Hexagonal FeAl2Si from first principles

This crystal was modelled from MnAl2Si (P63/mmc) by replacing Mn by Fe.

r2SCAN: meta-GGA DFT (our DFT code), gave the structure
HSE06: hybrid DFT (our DFT code), relaxed for itself
PBEsol: plane-wave DFT (our DFT code), relaxed for itself

Computing times, on virtual CPUs of a shared AMD EPYC server
Method | k-points | One run
r2SCAN (our DFT code) | 11×11×5 | 34 s on 1 CPU
PBEsol (our DFT code) | 11×11×5 | 16 s on 1 CPU
rMS-RPBEl (VASP) | 11×11×5 | not given
r2SCAN (our DFT code, second run) | 11×11×5 | 25 s on 1 CPU
HSE06 (our DFT code) | 9×9×4 | 31 s on 4 CPUs
RPA@r2SCAN (VASP) | n/a | not given
PBEsol+DMFT (w2dynamics) | 14×14×6 | not given
One run is the wall time to compute the 8-atom cell from scratch, at fixed geometry with those k-points, plus any analysis of its bands, orbitals and charges, which differs between methods. The RPA's time for a cell covers about twenty starts of its program, on the primitive cell and several k-meshes, which count as one run. DMFT's k-points and times are for primitive cells, which can have fewer atoms, and one run covers its bands and all the iterations of its loop.

The properties listed below are for a state with no moment on Fe. HSE06 tends to make a metal's bands too wide and its moments too large, so a GGA is often nearer to measurement. The density of states is a broadened average over interpolated bands, and can be 20% or more from the value at the Fermi level itself.

Formation energy (eV/atom): r2SCAN gives −0.239, HSE06 gives −0.050, PBEsol gives −0.406
Volume per atom (Å³): r2SCAN gives 13.12, HSE06 gives 12.93, PBEsol gives 13.12
Bulk modulus (GPa): HSE06 gives 168, PBEsol gives 156
Density of states at E_F (states/eV per atom): r2SCAN gives 0.30, HSE06 gives 0.23, PBEsol gives 0.36
Shear modulus (GPa): HSE06 gives 75, PBEsol gives 69
Debye temperature from elasticity (K): HSE06 gives 584, PBEsol gives 560

It has no band gap in r2SCAN, and the states at the Fermi level are mainly Fe d and Si p. It has none in HSE06 either. Dynamical mean-field theory (PBEsol+DMFT in w2dynamics; U = 6.6 eV and J = 0.82 eV on Fe d) describes the paramagnet at 600 K. Such results depend on U and J. The paramagnet is a Fermi liquid. It has a mass enhancement of 1.2 and no large unscreened d moment.

At 0 K, r2SCAN finds no imaginary vibration at the zone centre. The RPA's numerical error is about 5 meV per atom in a crystal with a clear gap and 15 in one without, or at times three times that, so it doesn't resolve smaller differences. Its formation energies count from magnetic elements whose own energies can be 0.1 to 0.2 eV per atom off. In RPA@r2SCAN (VASP), at the r2SCAN geometry, this crystal's formation energy from the elements is −0.284 eV/atom.

The crystal is hexagonal (P63/mmc). Its primitive cell in POSCAR format:
FeAl2Si
1.0
3.9747 0 0
-1.9873 3.4422 0
0 0 7.6697
Al Si Fe
4 2 2
Direct
0.3333 0.6667 0.581
0.6667 0.3333 0.419
0.6667 0.3333 0.081
0.3333 0.6667 0.919
0 0 0.25
0 0 0.75
0.3333 0.6667 0.25
0.6667 0.3333 0.75